Relaxed structures: Au2PbSnO4

Hydrostatic pressure was applied to Au2PbSnO4. The atoms and the lattice relaxed at each pressure.

Au2PbSnO4 (P-3m1), unstable to distortion according to a learned potential, relaxed in PBE (VASP) (doubtful):
{"group": "P-3m1", "cell": {"a": 3.614, "c": 12.509}, "sites": [["Au", "2d", "1/3", "2/3", 0.2426], ["O", "2d", "1/3", "2/3", 0.0779], ["O", "2d", "1/3", "2/3", 0.4023], ["Pb", "1b", 0, 0, 0.5], ["Sn", "1a", 0, 0, 0]]}

Au2PbSnO4 (P-3m1), at 2.5 GPa, relaxed in PBE (VASP):
{"group": "P-3m1", "cell": {"a": 3.55, "c": 12.546}, "sites": [["Au", "2d", "1/3", "2/3", 0.2424], ["O", "2d", "1/3", "2/3", 0.0782], ["O", "2d", "1/3", "2/3", 0.4011], ["Pb", "1b", 0, 0, 0.5], ["Sn", "1a", 0, 0, 0]]}

Au2PbSnO4 (P-3m1), at 5 GPa, relaxed in PBE (VASP):
{"group": "P-3m1", "cell": {"a": 3.493, "c": 12.59}, "sites": [["Au", "2d", "1/3", "2/3", 0.2422], ["O", "2d", "1/3", "2/3", 0.0786], ["O", "2d", "1/3", "2/3", 0.4], ["Pb", "1b", 0, 0, 0.5], ["Sn", "1a", 0, 0, 0]]}

Au2PbSnO4 (P-3m1), at 10 GPa, relaxed in PBE (VASP) (doubtful):
{"group": "P-3m1", "cell": {"a": 3.392, "c": 12.692}, "sites": [["Au", "2d", "1/3", "2/3", 0.242], ["O", "2d", "1/3", "2/3", 0.0797], ["O", "2d", "1/3", "2/3", 0.3978], ["Pb", "1b", 0, 0, 0.5], ["Sn", "1a", 0, 0, 0]]}
